Relaxed structures from a DFT study of interstitial H in Ge (Fd-3m)

They can include metastable forms and reference structures, such as a clean host or a free molecule. Learned potentials proposed many of the starting structures, and made any amorphous part.

A periodic cell (Ge54H, charge +1), relaxed in DD-RSH-CAM:
55
Lattice="8.5147 -8.5147 0 8.5147 0 8.5147 0 -8.5147 8.5147" pbc="T T T"
Ge 4.945 -3.522 2.138
Ge 2.173 -0.75 2.151
Ge 7.567 -6.154 2.39
Ge 9.206 -10.65 3.547
Ge 3.535 -4.963 3.548
Ge 6.331 -7.872 3.604
Ge 7.819 -9.236 4.985
Ge 4.961 -6.363 4.965
Ge 10.648 -6.395 4.981
Ge 2.127 -3.536 4.957
Ge 7.785 -3.525 4.978
Ge 4.954 -0.7 4.96
Ge 9.215 -13.474 6.368
Ge 6.391 -10.66 6.395
Ge 12.057 -10.635 6.385
Ge 3.574 -7.828 6.365
Ge 9.22 -7.8 6.402
Ge 6.389 -4.966 6.4
Ge 2.203 -6.33 7.728
Ge 7.748 -0.764 7.745
Ge 7.824 -12.06 7.807
Ge 4.983 -9.229 7.8
Ge 10.641 -9.223 7.795
Ge 7.803 -6.384 7.805
Ge 13.472 -6.401 7.807
Ge 10.645 -3.558 7.803
Ge 4.962 -3.539 7.787
Ge 0.947 -8.027 8.957
Ge 12.084 -13.473 9.241
Ge 6.329 -13.427 9.208
Ge 14.893 -10.663 9.244
Ge 3.557 -10.65 9.215
Ge 9.222 -10.627 9.229
Ge 6.39 -7.806 9.226
Ge 12.045 -7.803 9.229
Ge 9.225 -4.97 9.227
H 8.555 -15.512 9.878
Ge 10.647 -12.046 10.62
Ge 7.803 -9.219 10.639
Ge 13.455 -9.236 10.621
Ge 4.983 -6.385 10.635
Ge 10.638 -6.384 10.639
Ge 7.806 -3.563 10.637
Ge 12.069 -16.296 12.062
Ge 14.901 -13.481 12.071
Ge 9.274 -13.417 12.128
Ge 12.066 -10.655 12.076
Ge 6.38 -10.625 12.067
Ge 9.225 -7.806 12.06
Ge 13.485 -12.069 13.482
Ge 10.642 -9.225 13.463
Ge 7.809 -6.389 13.464
Ge 14.892 -16.302 14.887
Ge 12.07 -13.484 14.909
Ge 9.242 -10.654 14.895

A periodic cell (Ge54H, net moment 1 μB), relaxed in DD-RSH-CAM:
55
Lattice="8.5147 -8.5147 0 8.5147 0 8.5147 0 -8.5147 8.5147" pbc="T T T"
Ge 4.952 -3.527 2.126
Ge 2.185 -0.763 2.139
Ge 7.55 -6.115 2.363
Ge 9.219 -10.65 3.549
Ge 6.341 -7.831 3.593
Ge 3.553 -4.964 3.551
Ge 7.814 -9.224 4.962
Ge 4.961 -6.382 4.969
Ge 10.639 -6.39 4.967
Ge 2.128 -3.55 4.959
Ge 7.802 -3.527 4.978
Ge 4.966 -0.703 4.962
Ge 9.218 -13.48 6.387
Ge 6.388 -10.639 6.389
Ge 12.059 -10.639 6.385
Ge 3.566 -7.804 6.368
Ge 9.22 -7.803 6.396
Ge 6.388 -4.966 6.393
Ge 2.186 -6.359 7.744
Ge 7.781 -0.759 7.748
Ge 7.811 -12.055 7.801
Ge 4.964 -9.223 7.795
Ge 10.642 -9.224 7.799
Ge 7.803 -6.382 7.804
Ge 13.475 -6.39 7.804
Ge 4.964 -3.544 7.792
Ge 10.644 -3.542 7.798
Ge 0.97 -8.066 8.979
Ge 12.068 -13.479 9.233
Ge 6.324 -13.416 9.214
Ge 3.556 -10.649 9.224
Ge 9.22 -10.633 9.232
Ge 14.9 -10.65 9.231
Ge 6.386 -7.809 9.222
Ge 12.052 -7.802 9.232
Ge 9.23 -4.966 9.222
H 8.528 -15.58 9.915
Ge 10.643 -12.054 10.632
Ge 7.798 -9.221 10.643
Ge 13.475 -9.225 10.63
Ge 4.976 -6.386 10.633
Ge 10.642 -6.378 10.642
Ge 7.808 -3.555 10.633
Ge 12.067 -16.307 12.064
Ge 14.901 -13.479 12.067
Ge 9.245 -13.421 12.121
Ge 6.384 -10.641 12.069
Ge 12.065 -10.644 12.071
Ge 9.227 -7.805 12.061
Ge 13.484 -12.064 13.48
Ge 10.643 -9.221 13.47
Ge 7.808 -6.385 13.469
Ge 14.902 -16.307 14.901
Ge 12.061 -13.481 14.906
Ge 9.228 -10.651 14.892

A periodic cell (Ge54H, charge -1), relaxed in DD-RSH-CAM:
55
Lattice="8.5147 -8.5147 0 8.5147 0 8.5147 0 -8.5147 8.5147" pbc="T T T"
Ge 7.494 -6.701 1.778
Ge 4.983 -3.469 2.154
Ge 2.206 -0.693 2.154
Ge 9.253 -10.612 3.563
Ge 6.37 -7.82 3.623
Ge 3.575 -4.933 3.564
Ge 10.597 -6.319 4.911
Ge 7.867 -3.589 4.91
Ge 7.84 -9.196 4.995
Ge 4.993 -6.347 4.993
Ge 2.152 -3.519 4.986
Ge 5 -0.672 5.005
Ge 9.241 -13.459 6.411
Ge 6.398 -10.624 6.378
Ge 12.087 -10.615 6.427
Ge 3.563 -7.788 6.377
Ge 9.272 -7.771 6.403
Ge 6.417 -4.915 6.402
Ge 7.821 -12.013 7.807
Ge 4.988 -9.199 7.798
Ge 10.662 -9.196 7.842
Ge 2.174 -6.367 7.805
Ge 7.824 -6.363 7.804
Ge 13.482 -6.349 7.825
Ge 4.991 -3.526 7.84
Ge 10.656 -3.53 7.796
Ge 7.834 -0.704 7.823
Ge 9.335 -16.361 9.211
Ge 6.347 -13.371 9.214
Ge 3.57 -10.62 9.231
Ge 6.404 -7.781 9.241
H 15.092 -7.613 9.193
Ge 9.243 -4.944 9.242
Ge 12.057 -13.441 9.267
Ge 9.261 -10.644 9.268
Ge 14.913 -10.609 9.271
Ge 12.093 -7.788 9.273
Ge 10.56 -12.141 10.728
Ge 7.821 -9.211 10.653
Ge 13.46 -9.242 10.714
Ge 4.974 -6.365 10.653
Ge 10.658 -6.363 10.662
Ge 7.822 -3.529 10.661
Ge 9.008 -13.692 11.917
Ge 12.086 -16.281 12.123
Ge 14.908 -13.46 12.091
Ge 12.025 -10.678 12.074
Ge 6.42 -10.615 12.122
Ge 9.241 -7.793 12.091
Ge 13.463 -12.059 13.501
Ge 10.643 -9.238 13.5
Ge 7.816 -6.37 13.499
Ge 12.035 -13.498 14.907
Ge 9.201 -10.666 14.905
Ge 14.925 -16.288 14.96

A periodic cell (Ge54H, charge -1), relaxed in HSE06:
55
Lattice="8.5147 -8.5147 0 8.5147 0 8.5147 0 -8.5147 8.5147" pbc="T T T"
Ge 7.955 -6.505 1.943
Ge 4.974 -3.55 2.097
Ge 2.165 -0.752 2.226
Ge 6.447 -7.73 3.497
Ge 9.194 -10.644 3.6
Ge 3.55 -4.941 3.554
Ge 4.986 -6.377 4.924
Ge 7.809 -3.538 4.944
Ge 7.775 -9.19 4.969
Ge 10.608 -6.346 4.976
Ge 2.108 -3.553 4.984
Ge 4.949 -0.699 4.981
Ge 9.181 -13.451 6.417
Ge 6.366 -10.607 6.408
Ge 12.037 -10.634 6.412
Ge 9.209 -7.789 6.408
Ge 3.568 -7.75 6.361
Ge 6.377 -4.95 6.38
Ge 7.76 -12.039 7.826
Ge 4.935 -9.193 7.801
Ge 10.621 -9.211 7.827
Ge 7.785 -6.366 7.813
Ge 2.148 -6.327 7.766
Ge 13.457 -6.338 7.833
Ge 4.948 -3.553 7.81
Ge 10.616 -3.505 7.806
Ge 7.7 -0.732 7.769
H 2.011 -9.187 8.046
Ge 1.016 -8.143 8.929
Ge 3.537 -10.625 9.237
Ge 6.363 -7.791 9.238
Ge 12.047 -7.786 9.248
Ge 9.217 -4.947 9.233
Ge 6.42 -13.508 9.29
Ge 12.035 -13.462 9.258
Ge 9.202 -10.634 9.254
Ge 14.854 -10.637 9.254
Ge 7.791 -3.536 10.648
Ge 10.615 -12.055 10.68
Ge 7.782 -9.204 10.658
Ge 13.476 -9.19 10.673
Ge 4.95 -6.373 10.661
Ge 10.625 -6.365 10.657
Ge 9.145 -13.519 12.03
Ge 12.046 -16.291 12.116
Ge 14.875 -13.45 12.09
Ge 6.362 -10.643 12.071
Ge 12.039 -10.611 12.079
Ge 9.209 -7.789 12.085
Ge 13.452 -12.031 13.502
Ge 10.629 -9.199 13.502
Ge 7.779 -6.372 13.493
Ge 14.842 -16.281 14.925
Ge 12.031 -13.456 14.93
Ge 9.184 -10.623 14.907
